Relaxed structures: TiAl

A uniaxial stress strained TiAl along [100]. Positive strain is tensile. The atoms and the rest of the lattice relaxed, so that the only stress is the imposed one.

TiAl (P4/mmm), -2% uniaxial strain along [100], relaxed in PBEsol (GPAW):
{"group": "Pmmm", "cell": {"a": 2.74, "b": 2.799, "c": 4.081}, "sites": [["Al", "1a", 0, 0, 0], ["Ti", "1h", 0.5, 0.5, 0.5]]}

TiAl (P4/mmm), -1% uniaxial strain along [100], relaxed in PBEsol (GPAW):
{"group": "Pmmm", "cell": {"a": 2.768, "b": 2.797, "c": 4.061}, "sites": [["Al", "1a", 0, 0, 0], ["Ti", "1h", 0.5, 0.5, 0.5]]}

TiAl (P4/mmm), +1% uniaxial strain along [100], relaxed in PBEsol (GPAW):
{"group": "Pmmm", "cell": {"a": 2.793, "b": 2.824, "c": 4.023}, "sites": [["Al", "1a", 0, 0, 0], ["Ti", "1h", 0.5, 0.5, 0.5]]}

TiAl (P4/mmm), +2% uniaxial strain along [100], relaxed in PBEsol (GPAW):
{"group": "Pmmm", "cell": {"a": 2.79, "b": 2.852, "c": 4.004}, "sites": [["Al", "1a", 0, 0, 0], ["Ti", "1h", 0.5, 0.5, 0.5]]}

TiAl (P4/mmm), +2% uniaxial strain along [100], other dimensions held, relaxed in PBEsol (GPAW):
{"group": "Pmmm", "cell": {"a": 2.796, "b": 2.852, "c": 4.042}, "sites": [["Al", "1a", 0, 0, 0], ["Ti", "1h", 0.5, 0.5, 0.5]]}
